Relaxed structures: BaZrTe6

Biaxial strain was applied to BaZrTe6 in the (001) plane. Positive strain is tensile. Indices refer to the conventional cell of the ordered crystal (Amm2). The atoms and the rest of the lattice relaxed, so that the only stress is the imposed one.

BaZrTe6 (Amm2), relaxed in PBE+D3(BJ) (VASP):
{"group": "Amm2", "cell": {"a": 4.311, "b": 4.327, "c": 26.081}, "sites": [["Ba", "2b", 0.5, 0, 0.1679], ["Te", "2a", 0, 0, 0.0563], ["Te", "2a", 0, 0, 0.4242], ["Te", "2a", 0, 0, 0.7264], ["Te", "2b", 0.5, 0, 0.3029], ["Te", "2b", 0.5, 0, 0.559], ["Te", "2b", 0.5, 0, 0.9244], ["Zr", "2a", 0, 0, 0.8389]]}

BaZrTe6 (Amm2), -3% biaxial strain in the (001) plane, relaxed in PBE+D3(BJ) (VASP):
{"group": "Amm2", "cell": {"a": 4.182, "b": 4.196, "c": 26.434}, "sites": [["Ba", "2b", 0.5, 0, 0.1669], ["Te", "2a", 0, 0, 0.0549], ["Te", "2a", 0, 0, 0.4252], ["Te", "2a", 0, 0, 0.7274], ["Te", "2b", 0.5, 0, 0.3026], ["Te", "2b", 0.5, 0, 0.5581], ["Te", "2b", 0.5, 0, 0.9253], ["Zr", "2a", 0, 0, 0.8396]]}

BaZrTe6 (Amm2), -1.5% biaxial strain in the (001) plane, relaxed in PBE+D3(BJ) (VASP):
{"group": "Amm2", "cell": {"a": 4.247, "b": 4.261, "c": 26.259}, "sites": [["Ba", "2b", 0.5, 0, 0.1675], ["Te", "2a", 0, 0, 0.0557], ["Te", "2a", 0, 0, 0.4247], ["Te", "2a", 0, 0, 0.7269], ["Te", "2b", 0.5, 0, 0.3027], ["Te", "2b", 0.5, 0, 0.5585], ["Te", "2b", 0.5, 0, 0.9249], ["Zr", "2a", 0, 0, 0.8392]]}

BaZrTe6 (Amm2), +1.5% biaxial strain in the (001) plane, relaxed in PBE+D3(BJ) (VASP):
{"group": "Amm2", "cell": {"a": 4.376, "b": 4.39, "c": 25.89}, "sites": [["Ba", "2b", 0.5, 0, 0.1684], ["Te", "2a", 0, 0, 0.0568], ["Te", "2a", 0, 0, 0.4236], ["Te", "2a", 0, 0, 0.7258], ["Te", "2b", 0.5, 0, 0.3034], ["Te", "2b", 0.5, 0, 0.5593], ["Te", "2b", 0.5, 0, 0.9238], ["Zr", "2a", 0, 0, 0.8389]]}

BaZrTe6 (Amm2), +3% biaxial strain in the (001) plane, relaxed in PBE+D3(BJ) (VASP):
{"group": "Amm2", "cell": {"a": 4.441, "b": 4.455, "c": 25.658}, "sites": [["Ba", "2b", 0.5, 0, 0.1688], ["Te", "2a", 0, 0, 0.0571], ["Te", "2a", 0, 0, 0.4227], ["Te", "2a", 0, 0, 0.7253], ["Te", "2b", 0.5, 0, 0.3044], ["Te", "2b", 0.5, 0, 0.5596], ["Te", "2b", 0.5, 0, 0.9229], ["Zr", "2a", 0, 0, 0.8392]]}

BaZrTe6 (Amm2), +3% biaxial strain in the (001) plane, other dimensions held, relaxed in PBE+D3(BJ) (VASP):
{"group": "Amm2", "cell": {"a": 4.441, "b": 4.455, "c": 26.083}, "sites": [["Ba", "2b", 0.5, 0, 0.1694], ["Te", "2a", 0, 0, 0.0583], ["Te", "2a", 0, 0, 0.4215], ["Te", "2a", 0, 0, 0.7262], ["Te", "2b", 0.5, 0, 0.3038], ["Te", "2b", 0.5, 0, 0.5605], ["Te", "2b", 0.5, 0, 0.9216], ["Zr", "2a", 0, 0, 0.8386]]}
